Relaxed structures: CuGaSe2

Films of CuGaSe2 with (110) faces were cut to different thicknesses. Each has the bulk's composition, and bare surfaces. The in-plane lattice was held at the bulk's, and all atoms relaxed.

The (110) surface of CuGaSe2 (I-42d), 4.0 Å film, relaxed in PBEsol (VASP):
8
Lattice="6.7998 0.0019 0 -2.2308 6.4235 0 0 0 15.0455" pbc="T T F"
Se 2.459 5.304 6.12
Se 0.174 2.422 6.601
Ga 6.335 0.185 7.167
Cu 2.428 3.334 7.34
Cu 3.544 0.122 7.706
Ga 5.219 3.397 7.879
Se -0.941 5.634 8.445
Se 3.574 2.092 8.925

The (110) surface of CuGaSe2 (I-42d), 5.9 Å film, relaxed in PBEsol (VASP):
12
Lattice="6.7998 0.0019 0 -2.2308 6.4235 0 0 0 17.022" pbc="T T F"
Se 2.331 5.58 6.239
Se 0.023 2.42 6.497
Ga 6.459 0.141 7.171
Cu 2.074 3.466 7.18
Se 3.519 2.148 8.513
Ga -1.088 3.192 8.511
Se -0.82 5.607 8.509
Cu 1.772 5.995 8.511
Cu 6.491 0.118 9.842
Ga 2.041 3.489 9.851
Se 0.006 2.397 10.525
Se 2.348 5.604 10.783

The (110) surface of CuGaSe2 (I-42d), 7.9 Å film, relaxed in PBEsol (VASP):
16
Lattice="6.7998 0.0019 0 -2.2308 6.4235 0 0 0 18.9985" pbc="T T F"
Se 2.303 5.572 6.177
Se 0.009 2.386 6.497
Cu 2.027 3.471 7.082
Ga 6.408 0.101 7.153
Cu 1.502 6.287 8.3
Se 3.471 2.299 8.498
Ga -1.054 3.179 8.508
Se -0.905 5.616 8.587
Se 2.495 5.617 10.412
Se 0.071 2.298 10.501
Ga 2.346 3.18 10.49
Cu -1.898 6.286 10.698
Ga 3.008 0.101 11.846
Cu 5.426 3.472 11.916
Se 3.409 2.387 12.501
Se -1.096 5.571 12.822
